Relaxed structures: RuCuAl4

In RuCuAl4, a fraction x of the Ru atoms was replaced by Co. Every composition used one cell of 12 atoms with 2 of these sites, and the atoms and the lattice relaxed.

CoCuAl4 (P4/mmm), relaxed in PBEsol (VASP):
{"group": "P4/mmm", "cell": {"a": 3.994, "c": 5.736}, "sites": [["Al", "4i", 0, 0.5, 0.2381], ["Co", "1c", 0.5, 0.5, 0], ["Cu", "1b", 0, 0, 0.5]]}
